YScTi4Co2 (Pm)

YScTi4Co2 was modelled from ScTi2Co (P21/m) by making a 1 + 1 superlattice of Sc and Y (010) planes (on the ordered crystal's own axes).

How was it computed?
We optimised the atoms and lattice with plane-wave r2SCAN in VASP, keeping the symmetry. For comparison we relaxed it with PBEsol (VASP) and the machine-learned potential MACE-MPA-0.

Computing times, on virtual CPUs of a shared AMD EPYC server
Method | k-points | One run
r2SCAN (VASP) | 13×7×5 | not given
r2SCAN (GPAW) | 13×7×5 | 11 min on 8 CPUs
PBEsol (VASP) | 13×7×5 | not given
MS-PBEl (VASP) | 13×7×5 | not given
MACE-MPA-0 | n/a | under 1 s on 1 CPU
One run is the wall time to compute the 8-atom cell from scratch, at fixed geometry with those k-points, plus any analysis of its bands, orbitals and charges, which differs between methods.

The properties listed below are for a state with no moment on Co. The density of states is a broadened average over interpolated bands, and can be 20% or more from the value at the Fermi level itself. The k-mesh alone can make changes of about 3% in the density of states, so its trend here is hardly resolved.

What does the calculation predict?
Method | Formation energy (eV/atom) | Volume per atom (Å³) | Bulk modulus (GPa) | Density of states within 0.4 eV of E_F (states/eV per atom)
r2SCAN | −0.087 | 17.83 | n/a | 1.20
PBEsol | −0.162 | 17.11 | n/a | 1.25
MACE-MPA-0 | −0.144 | 17.62 | 82 | n/a

It has no band gap in r2SCAN.

What is known of its stability?
At 0 K, MACE-MPA-0 finds no imaginary vibration in a supercell of 64 atoms.

Where are the atoms?
Monoclinic, Pm (No. 6), with a = 5.974 Å, b = 3.134 Å, c = 7.755 Å, β = 100.7°
Y 1b (0.758, 1/2, 0.555)
Sc 1a (0.233, 0, 0.443)
Ti 1b (0.912, 1/2, 0.134), 1a (0.102, 0, 0.868), 1b (0.399, 1/2, 0.128), 1a (0.590, 0, 0.881)
Co 1b (0.319, 1/2, 0.731), 1a (0.688, 0, 0.261)